Relaxed structures: NiSi2

One point defect at a time was put into NiSi2: Ni vacancy; Si-on-Ni antisite. The perfect cell has 24 atoms. Its lattice was held, and the atoms relaxed.

A neutral Ni vacancy in NiSi2 (Fm-3m), 24-atom cell, relaxed in PBEsol (VASP):
{"group": "Fm-3m", "cell": {"a": 10.779}, "sites": [["Ni", "4b", 0, 0, 0.5], ["Ni", "24d", 0, 0.25, 0.25], ["Si", "32f", 0.12, 0.12, 0.12], ["Si", "32f", 0.1253, 0.1253, 0.3747]]}

A neutral Si-on-Ni antisite in NiSi2 (Fm-3m), 24-atom cell, relaxed in PBEsol (VASP):
{"group": "Fm-3m", "cell": {"a": 10.779}, "sites": [["Ni", "4b", 0, 0, 0.5], ["Ni", "24d", 0, 0.25, 0.25], ["Si", "4a", 0, 0, 0], ["Si", "32f", 0.1245, 0.1245, 0.3755], ["Si", "32f", 0.1291, 0.1291, 0.1291]]}
